Relaxed structures: LaNiAl

In LaNiAl, every Ni atom was replaced by Co, Zn or Au. Each began in the structure of LaNiAl, and the atoms and the lattice relaxed within its symmetry.

LaZnAl (C2/m), relaxed in r2SCAN:
{"group": "C2/m", "cell": {"a": 11.383, "b": 4.274, "c": 5.823, "beta": 95.96}, "sites": [["Al", "4i", 0.0933, 0.5, 0.8588], ["La", "4i", 0.1127, 0, 0.3324], ["Zn", "4i", 0.2167, 0, 0.8483]]}

LaZnAl (C2/m), relaxed in PBEsol:
{"group": "C2/m", "cell": {"a": 11.337, "b": 4.229, "c": 5.629, "beta": 94.28}, "sites": [["Al", "4i", 0.0928, 0.5, 0.8453], ["La", "4i", 0.1096, 0, 0.3383], ["Zn", "4i", 0.2205, 0, 0.8503]]}

LaAuAl (C2/m), relaxed in PBEsol:
{"group": "C2/m", "cell": {"a": 10.786, "b": 4.587, "c": 5.968, "beta": 98.48}, "sites": [["Al", "4i", 0.0953, 0.5, 0.8777], ["Au", "4i", 0.1951, 0, 0.8076], ["La", "4i", 0.1219, 0, 0.3046]]}

LaZnAl (C2/m), held on the lattice of LaNiAl, relaxed in r2SCAN:
{"group": "C2/m", "cell": {"a": 11.402, "b": 4.349, "c": 5.152, "beta": 101.3}, "sites": [["Al", "4i", 0.1029, 0.5, 0.7365], ["La", "4i", 0.1046, 0, 0.2603], ["Zn", "4i", 0.226, 0, 0.8108]]}

LaZnAl (C2/m), held on the lattice of LaNiAl, relaxed in PBEsol:
{"group": "C2/m", "cell": {"a": 11.26, "b": 4.302, "c": 5.094, "beta": 101.35}, "sites": [["Al", "4i", 0.1017, 0.5, 0.7304], ["La", "4i", 0.1038, 0, 0.2547], ["Zn", "4i", 0.2268, 0, 0.8068]]}
